Relaxed structures: Y2AuSi2

Films of Y2AuSi2 with (100) faces were cut to different thicknesses. Each has the bulk's composition, and bare surfaces. Indices refer to the conventional cell of the ordered crystal (P4/mbm). The in-plane lattice was held at the bulk's, and all atoms relaxed.

Y2AuSi2 (P4/mbm), relaxed in PBEsol (Quantum ESPRESSO):
{"group": "P4/mbm", "cell": {"a": 6.782, "c": 4.276}, "sites": [["Au", "2b", 0, 0, 0.5], ["Si", "4h", 0.125, 0.375, 0.5], ["Y", "4g", 0.1747, 0.6747, 0]]}

The (100) surface of Y2AuSi2 (P4/mbm), 6.8 Å film, relaxed in r2SCAN (VASP):
10
Lattice="6.8714 0 0 0 4.3051 0 0 0 18.7579" pbc="T T F"
Y 5.499 0 6.573
Si 0.701 2.153 6.602
Au 3.551 2.153 7.923
Si 6.03 2.153 8.448
Y 1.398 0 8.563
Y 4.834 0 10.195
Si 2.594 2.153 10.31
Au 0.115 2.153 10.835
Y 2.063 0 12.185
Si 4.137 2.153 12.156

The (100) surface of Y2AuSi2 (P4/mbm), 6.8 Å film, relaxed in PBEsol (Quantum ESPRESSO):
10
Lattice="6.7817 0 0 0 4.2757 0 0 0 18.7579" pbc="T T F"
Y 5.464 0 6.58
Si 0.785 2.138 6.654
Au 3.441 2.138 7.885
Si 5.933 2.138 8.449
Y 1.332 0 8.63
Y 4.723 0 10.128
Si 2.542 2.138 10.309
Au 0.05 2.138 10.873
Si 4.176 2.138 12.104
Y 2.073 0 12.178

The (100) surface of Y2AuSi2 (P4/mbm), 10.2 Å film, relaxed in r2SCAN (VASP):
15
Lattice="6.8714 0 0 0 4.3051 0 0 0 22.1478" pbc="T T F"
Y 5.565 0 6.554
Si 0.795 2.153 6.641
Au 3.552 2.153 7.84
Si 6.103 2.153 8.48
Y 1.354 0 8.614
Y 4.73 0 9.94
Si 2.555 2.153 10.244
Au 0 2.153 11.074
Si 4.316 2.153 11.904
Y 2.142 0 12.207
Y 5.517 0 13.534
Si 0.768 2.153 13.668
Au 3.319 2.153 14.307
Si 6.076 2.153 15.506
Y 1.307 0 15.594

The (100) surface of Y2AuSi2 (P4/mbm), 10.2 Å film, relaxed in PBEsol (Quantum ESPRESSO):
15
Lattice="6.7817 0 0 0 4.2757 0 0 0 22.1478" pbc="T T F"
Y 5.497 0 6.6
Si 0.85 2.138 6.715
Au 3.447 2.138 7.845
Si 6.008 2.138 8.519
Y 1.287 0 8.699
Y 4.636 0 9.939
Si 2.506 2.138 10.254
Au 0 2.138 11.074
Si 4.275 2.138 11.893
Y 2.146 0 12.209
Y 5.495 0 13.449
Si 0.773 2.138 13.629
Au 3.335 2.138 14.303
Si 5.932 2.138 15.433
Y 1.285 0 15.548

The (100) surface of Y2AuSi2 (P4/mbm), 13.6 Å film, relaxed in r2SCAN (VASP):
20
Lattice="6.8714 0 0 0 4.3051 0 0 0 25.5377" pbc="T T F"
Y 5.59 0 6.503
Si 0.806 2.153 6.636
Au 3.505 2.153 7.815
Si 6.057 2.153 8.436
Y 1.288 0 8.651
Y 4.695 0 9.899
Si 2.544 2.153 10.254
Au 6.856 2.153 10.976
Si 4.263 2.153 11.931
Y 2.188 0 12.229
Y 5.624 0 13.309
Si 0.827 2.153 13.606
Au 3.42 2.153 14.561
Si 5.98 2.153 15.283
Y 1.259 0 15.639
Y 4.724 0 16.887
Si 2.621 2.153 17.102
Au 0.069 2.153 17.723
Si 4.242 2.153 18.902
Y 2.154 0 19.035

The (100) surface of Y2AuSi2 (P4/mbm), 13.6 Å film, relaxed in PBEsol (Quantum ESPRESSO):
20
Lattice="6.7817 0 0 0 4.2757 0 0 0 25.5377" pbc="T T F"
Y 5.521 0 6.573
Si 0.855 2.138 6.724
Au 3.42 2.138 7.845
Si 5.971 2.138 8.5
Y 1.244 0 8.738
Y 4.616 0 9.929
Si 2.502 2.138 10.28
Au 6.762 2.138 11.017
Si 4.228 2.138 11.952
Y 2.18 0 12.241
Y 5.571 0 13.296
Si 0.838 2.138 13.586
Au 3.371 2.138 14.52
Si 5.893 2.138 15.257
Y 1.225 0 15.609
Y 4.634 0 16.8
Si 2.58 2.138 17.038
Au 0.029 2.138 17.693
Si 4.246 2.138 18.814
Y 2.13 0 18.964
